Relaxed structures: LaPd2Al2

One point defect at a time was put into LaPd2Al2: Pd-on-Al antisite (4-fold site); La-on-Al antisite (4-fold site). The perfect cell has 30 atoms. Its lattice was held, and the atoms relaxed.

A neutral Pd-on-Al antisite (4-fold site) in LaPd2Al2 (P4/nmm), 30-atom cell, relaxed in r2SCAN:
{"group": "C222", "cell": {"a": 6.275, "b": 18.824, "c": 10.019}, "sites": [["Al", "2c", 0, 0.5, 0.5], ["Al", "4h", 0, 0.1624, 0.5], ["Al", "4h", 0, 0.3328, 0.5], ["Al", "4k", 0.25, 0.25, 0.1251], ["Al", "8l", 0.2462, 0.4155, 0.8839], ["La", "4k", 0.25, 0.25, 0.7521], ["La", "8l", 0.2437, 0.0803, 0.2516], ["Pd", "2a", 0, 0, 0], ["Pd", "2b", 0, 0.5, 0], ["Pd", "2d", 0, 0, 0.5], ["Pd", "4g", 0, 0.1676, 0], ["Pd", "4g", 0, 0.3307, 0], ["Pd", "4k", 0.25, 0.25, 0.3763], ["Pd", "8l", 0.2342, 0.4132, 0.6346]]}

A neutral Pd-on-Al antisite (4-fold site) in LaPd2Al2 (P4/nmm), 30-atom cell, relaxed in PBEsol:
{"group": "C222", "cell": {"a": 6.211, "b": 18.632, "c": 9.977}, "sites": [["Al", "2c", 0, 0.5, 0.5], ["Al", "4h", 0, 0.1597, 0.5], ["Al", "4h", 0, 0.3349, 0.5], ["Al", "4k", 0.25, 0.25, 0.1308], ["Al", "8l", 0.2461, 0.4144, 0.8844], ["La", "4k", 0.25, 0.25, 0.7499], ["La", "8l", 0.2441, 0.0797, 0.2493], ["Pd", "2a", 0, 0, 0], ["Pd", "2b", 0, 0.5, 0], ["Pd", "2d", 0, 0, 0.5], ["Pd", "4g", 0, 0.169, 0], ["Pd", "4g", 0, 0.329, 0], ["Pd", "4k", 0.25, 0.25, 0.3809], ["Pd", "8l", 0.2346, 0.4145, 0.6369]]}

A neutral La-on-Al antisite (4-fold site) in LaPd2Al2 (P4/nmm), 30-atom cell, relaxed in r2SCAN:
{"group": "C222", "cell": {"a": 6.275, "b": 18.824, "c": 10.019}, "sites": [["Al", "2c", 0, 0.5, 0.5], ["Al", "4h", 0, 0.1741, 0.5], ["Al", "4h", 0, 0.3236, 0.5], ["Al", "4k", 0.25, 0.25, 0.1084], ["Al", "8l", 0.2424, 0.0797, 0.8763], ["La", "2d", 0, 0, 0.5], ["La", "4k", 0.25, 0.25, 0.7604], ["La", "8l", 0.2379, 0.4119, 0.243], ["Pd", "2a", 0, 0, 0], ["Pd", "2b", 0, 0.5, 0], ["Pd", "4g", 0, 0.1639, 0], ["Pd", "4g", 0, 0.3396, 0], ["Pd", "4k", 0.25, 0.25, 0.3575], ["Pd", "8l", 0.2301, 0.4071, 0.6317]]}

A neutral La-on-Al antisite (4-fold site) in LaPd2Al2 (P4/nmm), 30-atom cell, relaxed in PBEsol:
{"group": "C222", "cell": {"a": 6.211, "b": 18.632, "c": 9.977}, "sites": [["Al", "2c", 0, 0.5, 0.5], ["Al", "4h", 0, 0.1736, 0.5], ["Al", "4h", 0, 0.3241, 0.5], ["Al", "4k", 0.25, 0.25, 0.1099], ["Al", "8l", 0.2439, 0.0798, 0.875], ["La", "2d", 0, 0, 0.5], ["La", "4k", 0.25, 0.25, 0.7608], ["La", "8l", 0.2393, 0.4121, 0.2431], ["Pd", "2a", 0, 0, 0], ["Pd", "2b", 0, 0.5, 0], ["Pd", "4g", 0, 0.1635, 0], ["Pd", "4g", 0, 0.3392, 0], ["Pd", "4k", 0.25, 0.25, 0.3577], ["Pd", "8l", 0.2308, 0.4074, 0.6313]]}
